Relaxed structures from a DFT study of interstitial Cl in MoS2 (R3m)

They can include metastable forms and reference structures, such as a clean host or a free molecule. Learned potentials proposed many of the starting structures, and made any amorphous part.

A periodic cell (ClMo16S32, charge +1), relaxed in r2SCAN+rVV10:
49
Lattice="6.3508 -3.6667 -6.1949 0 7.3333 -6.1949 6.3508 3.6667 6.1949" pbc="T T T"
S 4.77 1.013 -7.788
S 1.678 6.363 -7.793
S 11.06 6.369 -7.769
S 3.24 3.697 -7.686
S 9.502 3.713 -7.676
S 6.375 3.657 -7.567
S 4.775 6.431 -7.573
S 7.99 6.438 -7.487
Mo 3.2 1.85 -6.168
Mo 1.622 4.583 -6.17
Mo 11.126 4.586 -6.153
Mo 3.168 7.353 -6.151
Mo 6.374 1.804 -6.143
Mo 4.778 4.583 -6.055
Mo 9.597 7.362 -6.097
Mo 7.969 4.571 -6.024
Mo 6.365 7.355 -6.031
S 6.382 -1.82 -5.183
S 7.993 0.858 -4.676
S 1.56 6.431 -4.651
S 4.766 0.874 -4.648
S 9.59 3.635 -4.555
S 3.162 3.652 -4.567
S 11.215 6.431 -4.623
S 6.363 3.608 -4.512
S 4.725 6.448 -4.517
S 8.005 6.448 -4.488
Cl 6.644 -1.693 -3.28
S 3.293 1.8 -1.619
S 9.466 1.796 -1.574
S 1.621 4.694 -1.614
S 6.386 1.777 -1.494
S 4.797 4.598 -1.538
S 7.957 4.585 -1.521
S 6.367 7.339 -1.521
Mo 1.714 2.814 -0.186
Mo 11.033 2.817 -0.136
Mo 6.379 10.886 -0.137
Mo 4.807 2.748 0.006
Mo 7.95 2.742 0.036
Mo 3.201 5.519 0.013
Mo 6.375 5.506 0.02
S 3.163 1.897 1.509
S 6.363 1.891 1.635
S 9.593 1.898 1.57
S 4.787 4.585 1.563
S 7.956 4.591 1.577
S 6.379 7.334 1.582
S 6.357 5.499 4.518

A periodic cell (ClMo32S64, charge +1), relaxed in r2SCAN+rVV10:
97
Lattice="-12.7017 0 0 -6.3508 -11 0 -6.3508 -3.6667 12.3898" pbc="T T T"
S -6.344 -9.164 1.004
S -15.904 -9.14 1.42
S -4.752 -6.456 1.42
S -7.932 -6.445 1.45
S -11.135 -0.898 1.448
S -12.706 -9.153 1.519
S -9.495 -9.151 1.458
S -14.296 -6.422 1.499
S -11.107 -6.419 1.513
S -12.699 -3.66 1.513
S -9.531 -3.67 1.524
S -6.346 -3.697 1.516
S -3.164 -3.678 1.519
S -7.963 -0.898 1.515
S -4.74 -0.904 1.521
S -1.556 -0.899 1.457
Cl -18.773 -9.012 2.905
S -12.708 -10.99 4.72
S -9.502 -10.987 4.747
S -11.103 -8.244 4.74
S -12.703 -5.502 4.724
S -9.524 -5.516 4.741
S -7.948 -2.757 4.717
S -4.757 -2.762 4.72
S -14.277 -2.746 4.741
S -11.126 -2.742 4.741
S -15.908 -10.98 4.76
S -14.307 -8.24 4.757
S -15.876 -5.521 4.758
S -6.348 -5.539 4.76
S -19.051 -11.043 4.852
S -17.421 -8.227 4.926
S -7.974 -8.229 4.85
Mo -19.056 -12.861 6.341
Mo -22.23 -12.836 6.283
Mo -15.877 -12.835 6.286
Mo -12.704 -12.835 6.263
Mo -14.29 -10.084 6.295
Mo -11.117 -10.084 6.283
Mo -12.7 -7.334 6.287
Mo -9.551 -7.323 6.34
Mo -17.465 -4.586 6.296
Mo -14.289 -4.582 6.287
Mo -11.114 -4.584 6.28
Mo -7.939 -4.585 6.287
Mo -20.65 -10.089 6.357
Mo -17.461 -10.1 6.386
Mo -19.064 -7.323 6.385
Mo -15.842 -7.313 6.376
S -12.699 -11.012 7.825
S -12.698 -5.498 7.832
S -7.933 -2.748 7.823
S -4.772 -2.743 7.825
S -19.065 -11.03 7.914
S -15.845 -11.026 7.871
S -9.556 -11.018 7.855
S -14.248 -8.26 7.871
S -11.14 -8.26 7.853
S -17.449 -8.242 7.935
S -7.97 -8.247 7.914
S -15.864 -5.46 7.872
S -9.537 -5.474 7.852
S -6.357 -5.462 7.873
S -14.311 -2.769 7.854
S -11.095 -2.773 7.852
S -12.713 -12.84 10.646
S -22.138 -12.856 10.693
S -15.955 -12.852 10.719
S -14.314 -10.007 10.715
S -11.088 -9.996 10.693
S -17.411 -4.646 10.712
S -7.993 -4.643 10.717
S -19.041 -12.85 10.791
S -20.616 -10.071 10.783
S -17.471 -10.077 10.797
S -19.05 -7.345 10.797
S -15.861 -7.326 10.799
S -12.698 -7.3 10.802
S -9.534 -7.317 10.791
S -14.257 -4.599 10.801
S -11.134 -4.596 10.806
Mo -11.03 -11.869 12.144
Mo -14.372 -11.868 12.188
Mo -6.349 -3.765 12.186
Mo -20.624 -11.919 12.317
Mo -17.471 -11.922 12.337
Mo -15.875 -9.155 12.336
Mo -12.698 -9.167 12.299
Mo -9.52 -9.153 12.317
Mo -17.453 -6.422 12.335
Mo -7.946 -6.421 12.337
Mo -15.875 -3.665 12.297
Mo -9.522 -3.665 12.315
Mo -19.048 -9.165 12.351
Mo -14.287 -6.416 12.368
Mo -11.109 -6.417 12.367
Mo -12.699 -3.663 12.367

A periodic cell (ClMo16S32, charge +1), relaxed in HSE06:
49
Lattice="6.3508 -3.6667 -6.1949 0 7.3333 -6.1949 6.3508 3.6667 6.1949" pbc="T T T"
Mo 6.36 3.665 -12.352
S 7.895 1.001 -7.798
S 4.812 6.333 -7.781
S 6.367 3.677 -7.684
S 9.497 3.627 -7.569
S 11.104 6.407 -7.565
S 7.884 6.412 -7.543
Mo 7.801 -0.875 -6.378
Mo 3.146 7.189 -6.353
Mo 6.321 1.826 -6.192
Mo 9.498 1.772 -6.158
Mo 4.746 4.555 -6.18
Mo 7.9 4.553 -6.063
Mo 11.096 4.555 -6.071
Mo 6.279 7.335 -6.14
Mo 9.5 7.329 -6.064
S 6.362 -1.797 -4.698
S 7.881 0.834 -4.697
S 4.732 0.893 -4.66
S 1.621 6.402 -4.683
S 4.664 6.401 -4.675
S 3.145 3.641 -4.649
S 6.284 3.617 -4.598
S 9.5 3.584 -4.556
S 11.14 6.424 -4.556
S 7.861 6.425 -4.548
S 3.152 1.809 -1.664
S 6.415 1.774 -1.59
S 12.577 1.774 -1.604
S 4.75 4.662 -1.597
S 7.836 9.998 -1.593
S 9.493 1.755 -1.499
S 7.916 4.564 -1.525
S 11.076 4.567 -1.53
S 6.278 7.339 -1.491
S 9.499 7.308 -1.523
Mo 4.844 2.792 -0.166
Mo 7.927 2.718 0.008
Mo 11.067 2.719 0
Mo 6.323 5.492 0.007
Mo 9.498 5.48 0.004
Mo 7.898 8.221 0.01
S 3.144 1.821 0.977
S 6.283 1.871 1.514
S 4.76 4.507 1.507
S 7.914 4.563 1.539
S 9.501 1.859 1.597
S 6.36 7.289 1.594
Cl 3.068 1.868 2.887

A periodic cell (ClMo16S32, net moment 1 μB), relaxed in HSE06:
49
Lattice="6.3508 -3.6667 -6.1949 0 7.3333 -6.1949 6.3508 3.6667 6.1949" pbc="T T T"
Cl 6.362 4.651 -9.308
S 4.783 0.995 -7.776
S 7.929 0.994 -7.773
S 3.251 3.67 -7.71
S 9.459 3.67 -7.705
S 4.777 6.367 -7.646
S 7.934 6.368 -7.642
S 6.358 3.611 -7.398
Mo 6.356 1.741 -6.074
Mo 6.355 7.318 -6.139
Mo 4.739 4.575 -6.049
Mo 7.973 4.576 -6.046
S 6.354 -1.786 -5.084
S 1.531 6.409 -4.793
S 11.182 6.411 -4.791
S 4.706 0.81 -4.674
S 8.004 0.809 -4.67
S 3.092 3.633 -4.628
S 9.619 3.634 -4.624
S 4.714 6.466 -4.598
S 7.996 6.468 -4.596
S 6.354 3.604 -4.506
S 3.245 1.791 -1.645
S 6.354 1.76 -1.561
S 9.464 1.79 -1.646
S 4.753 4.581 -1.571
S 7.954 4.58 -1.573
S 6.354 7.304 -1.602
Mo 1.648 2.764 -0.19
Mo 11.062 2.765 -0.193
Mo 4.782 2.725 -0.06
Mo 7.929 2.725 -0.061
Mo 6.355 5.484 -0.054
Mo 4.769 8.225 -0.067
Mo 7.943 8.225 -0.069
Mo 3.167 -0.007 -0.043
Mo 9.545 -0.007 -0.042
Mo 3.183 5.492 -0.008
Mo 9.529 5.492 -0.013
S 3.151 1.843 1.445
S 9.56 1.845 1.443
S 6.356 1.856 1.522
S 4.787 4.553 1.49
S 7.925 4.554 1.487
S 6.357 7.323 1.472
S 6.355 5.52 4.442
S 4.706 2.695 4.539
S 8.005 2.695 4.536
Mo 6.356 3.625 5.973

A periodic cell (ClMo16S32, charge -1), relaxed in HSE06:
49
Lattice="6.3508 -3.6667 -6.1949 0 7.3333 -6.1949 6.3508 3.6667 6.1949" pbc="T T T"
Cl 7.939 4.566 -9.393
S 4.8 0.982 -7.758
S 3.25 3.661 -7.757
S 7.94 1.007 -7.713
S 4.836 6.372 -7.713
S 11.045 6.373 -7.712
S 6.348 3.667 -7.528
S 9.533 3.667 -7.528
S 7.941 6.417 -7.538
Mo 6.345 1.816 -6.106
Mo 9.536 1.816 -6.106
Mo 4.744 4.583 -6.105
Mo 11.137 4.583 -6.105
Mo 6.343 7.347 -6.111
Mo 9.538 7.346 -6.111
Mo 7.941 4.582 -5.991
S 6.294 -1.797 -4.84
S 1.59 6.348 -4.836
S 4.721 0.862 -4.671
S 3.108 3.655 -4.669
S 7.941 0.821 -4.63
S 4.681 6.466 -4.634
S 11.2 6.466 -4.634
S 6.298 3.634 -4.518
S 9.583 3.634 -4.518
S 7.941 6.481 -4.523
S 3.196 1.846 -1.652
S 6.39 1.769 -1.568
S 9.49 1.769 -1.567
S 4.729 4.648 -1.562
S 7.94 4.586 -1.559
S 6.28 7.328 -1.561
Mo 3.184 -0.007 -0.108
Mo 1.59 2.763 -0.108
Mo 4.803 2.769 -0.12
Mo 11.078 2.769 -0.121
Mo 7.941 8.207 -0.118
Mo 7.941 2.742 -0.034
Mo 6.348 5.502 -0.027
Mo 9.534 5.502 -0.028
S 3.236 1.869 1.355
S 6.332 1.894 1.521
S 9.549 1.894 1.521
S 4.809 4.529 1.524
S 7.941 4.58 1.496
S 6.422 7.322 1.526
S 7.94 2.725 4.54
S 6.333 5.513 4.543
Mo 6.347 3.66 6.088

A periodic cell (ClMo16S32, charge +1), relaxed in DD-RSH-CAM:
49
Lattice="6.3508 -3.6667 -6.1949 0 7.3333 -6.1949 6.3508 3.6667 6.1949" pbc="T T T"
Mo 6.36 3.664 -12.351
S 7.895 1.001 -7.799
S 4.812 6.333 -7.781
S 6.367 3.677 -7.682
S 9.497 3.628 -7.568
S 11.103 6.407 -7.564
S 7.885 6.411 -7.542
Mo 7.8 -0.875 -6.378
Mo 3.146 7.188 -6.353
Mo 6.321 1.825 -6.192
Mo 9.498 1.773 -6.158
Mo 4.746 4.555 -6.18
Mo 7.9 4.553 -6.062
Mo 11.096 4.555 -6.07
Mo 6.279 7.335 -6.14
Mo 9.5 7.329 -6.063
S 6.361 -1.796 -4.699
S 7.881 0.834 -4.697
S 4.731 0.894 -4.66
S 1.621 6.401 -4.684
S 4.664 6.4 -4.675
S 3.145 3.64 -4.649
S 6.284 3.617 -4.598
S 9.5 3.584 -4.555
S 11.14 6.424 -4.555
S 7.861 6.424 -4.547
S 3.152 1.809 -1.665
S 6.415 1.773 -1.591
S 12.576 1.774 -1.604
S 4.749 4.663 -1.597
S 7.835 9.998 -1.593
S 9.493 1.755 -1.499
S 7.916 4.564 -1.525
S 11.076 4.567 -1.53
S 6.278 7.339 -1.49
S 9.499 7.308 -1.523
Mo 4.845 2.793 -0.167
Mo 7.928 2.718 0.008
Mo 11.067 2.719 -0.001
Mo 6.323 5.491 0.007
Mo 9.498 5.48 0.004
Mo 7.899 8.221 0.01
S 3.143 1.821 0.972
S 6.284 1.871 1.513
S 4.761 4.508 1.506
S 7.915 4.563 1.539
S 9.501 1.86 1.597
S 6.36 7.288 1.594
Cl 3.068 1.869 2.885

A periodic cell (ClMo16S32, net moment 1 μB), relaxed in DD-RSH-CAM:
49
Lattice="6.3508 -3.6667 -6.1949 0 7.3333 -6.1949 6.3508 3.6667 6.1949" pbc="T T T"
Cl 6.362 4.651 -9.309
S 4.783 0.996 -7.776
S 7.929 0.994 -7.773
S 3.251 3.671 -7.709
S 9.46 3.67 -7.704
S 4.777 6.367 -7.645
S 7.935 6.368 -7.642
S 6.358 3.616 -7.396
Mo 6.356 1.742 -6.075
Mo 6.355 7.318 -6.139
Mo 4.738 4.576 -6.047
Mo 7.974 4.577 -6.044
S 6.354 -1.79 -5.086
S 1.531 6.408 -4.794
S 11.182 6.411 -4.792
S 4.706 0.811 -4.674
S 8.004 0.811 -4.67
S 3.091 3.633 -4.628
S 9.62 3.633 -4.623
S 4.714 6.467 -4.598
S 7.996 6.469 -4.596
S 6.354 3.604 -4.505
S 3.244 1.791 -1.645
S 6.354 1.76 -1.561
S 9.464 1.79 -1.646
S 4.753 4.581 -1.571
S 7.954 4.581 -1.573
S 6.354 7.303 -1.602
Mo 1.648 2.765 -0.189
Mo 11.062 2.766 -0.193
Mo 4.782 2.725 -0.06
Mo 7.929 2.725 -0.062
Mo 6.355 5.484 -0.054
Mo 4.77 8.225 -0.067
Mo 7.942 8.225 -0.069
Mo 3.166 -0.008 -0.044
Mo 9.545 -0.007 -0.042
Mo 3.184 5.491 -0.008
Mo 9.529 5.491 -0.012
S 3.152 1.843 1.444
S 9.559 1.845 1.442
S 6.356 1.856 1.522
S 4.788 4.553 1.49
S 7.925 4.553 1.487
S 6.357 7.322 1.473
S 6.355 5.52 4.441
S 4.705 2.694 4.538
S 8.005 2.694 4.535
Mo 6.356 3.623 5.971

A periodic cell (ClMo16S32, charge -1), relaxed in DD-RSH-CAM:
49
Lattice="6.3508 -3.6667 -6.1949 0 7.3333 -6.1949 6.3508 3.6667 6.1949" pbc="T T T"
Cl 7.939 4.566 -9.392
S 4.8 0.982 -7.758
S 3.25 3.661 -7.757
S 7.94 1.008 -7.713
S 4.837 6.372 -7.713
S 11.044 6.373 -7.711
S 6.349 3.667 -7.526
S 9.532 3.668 -7.526
S 7.941 6.416 -7.536
Mo 6.344 1.816 -6.105
Mo 9.537 1.816 -6.105
Mo 4.744 4.583 -6.104
Mo 11.137 4.583 -6.104
Mo 6.343 7.346 -6.111
Mo 9.538 7.346 -6.111
Mo 7.941 4.582 -5.987
S 6.295 -1.798 -4.842
S 1.59 6.35 -4.837
S 4.721 0.862 -4.672
S 3.108 3.655 -4.67
S 7.941 0.821 -4.63
S 4.682 6.466 -4.635
S 11.2 6.466 -4.634
S 6.298 3.634 -4.517
S 9.584 3.634 -4.516
S 7.941 6.482 -4.522
S 3.196 1.847 -1.653
S 6.39 1.769 -1.568
S 9.49 1.769 -1.567
S 4.729 4.648 -1.562
S 7.94 4.586 -1.558
S 6.279 7.328 -1.561
Mo 3.184 -0.007 -0.109
Mo 1.59 2.763 -0.11
Mo 4.803 2.769 -0.121
Mo 11.078 2.769 -0.122
Mo 7.941 8.208 -0.118
Mo 7.941 2.742 -0.035
Mo 6.348 5.502 -0.028
Mo 9.534 5.502 -0.028
S 3.234 1.868 1.354
S 6.333 1.894 1.521
S 9.549 1.894 1.521
S 4.809 4.528 1.524
S 7.941 4.58 1.495
S 6.422 7.322 1.526
S 7.94 2.725 4.539
S 6.333 5.513 4.542
Mo 6.347 3.66 6.086
